Tetragonal Hf2AuSi2 from first principles

Hf2AuSi2 was built from Hf2IrSi2 (P4/mbm) by replacing Ir by Au.

Method
The geometry is from r2SCAN (VASP, 450 eV cutoff) under symmetry constraints. Values from PBEsol (VASP) and the machine-learned potential MACE-MPA-0 follow a separate relaxation.

Computing times, on virtual CPUs of a shared Intel Xeon server
Method | k-points | One run
r2SCAN (VASP) | 6×6×8 | 3.7 min on 2 CPUs
PBEsol (VASP) | 6×6×8 | 2.3 min on 1 CPU
MACE-MPA-0 | n/a | under 1 s on 1 CPU
One run is the wall time to compute the 10-atom cell from scratch, at fixed geometry with those k-points, plus any analysis of its bands, orbitals and charges, which differs between methods.

Optical values are for the mean permittivity over polarisations, from direct transitions, broadened by 0.1 eV or more, and lack excitons, local fields and phonons. They have a k-mesh of their own (10×10×14), which can leave them a few per cent off. Free electrons have Gaussian fillings of 0.2 eV here, and an assumed damping of 0.1 eV. In tests on known metals, the reflectance of orange or red light was typically 5 points off, but up to 30 in coloured ones such as copper and gold. In tests on known crystals, the index and extinction at 193 nm were typically 0.1 off, and at times 0.6. The density of states is a broadened average over interpolated bands, and can be 20% or more from the value at the Fermi level itself.

Structure
The crystal is tetragonal (P4/mbm). Its primitive cell in fractional coordinates:
a, b, c = 6.605, 6.605, 3.85 Å; α, β, γ = 90°, 90°, 90°
Si 0.3763 0.8763 0.5
Si 0.6237 0.1237 0.5
Si 0.1237 0.3763 0.5
Si 0.8763 0.6237 0.5
Hf 0.1754 0.6754 0
Hf 0.8246 0.3246 0
Hf 0.3246 0.1754 0
Hf 0.6754 0.8246 0
Au 0 0 0.5
Au 0.5 0.5 0.5

Stability
At 0 K, MACE-MPA-0 finds a vibration that is very soft or unstable.

Properties
Property | r2SCAN | PBEsol | MACE-MPA-0
Formation energy (eV/atom) | −0.655 | −0.723 | −0.607
Volume per atom (Å³) | 16.79 | 16.56 | 17.11
Reflectance at 589 nm (%) | 50.3 | 49.3 | n/a
Refractive index at 589 nm | 3.79 | 3.78 | n/a
Extinction coefficient at 193 nm | 2.43 | 2.51 | n/a
Bulk modulus (GPa) | n/a | n/a | 135
Density of states within 0.4 eV of E_F (states/eV per atom) | 0.37 | 0.39 | n/a

It has no band gap in r2SCAN, and the states at the Fermi level are mainly Hf d.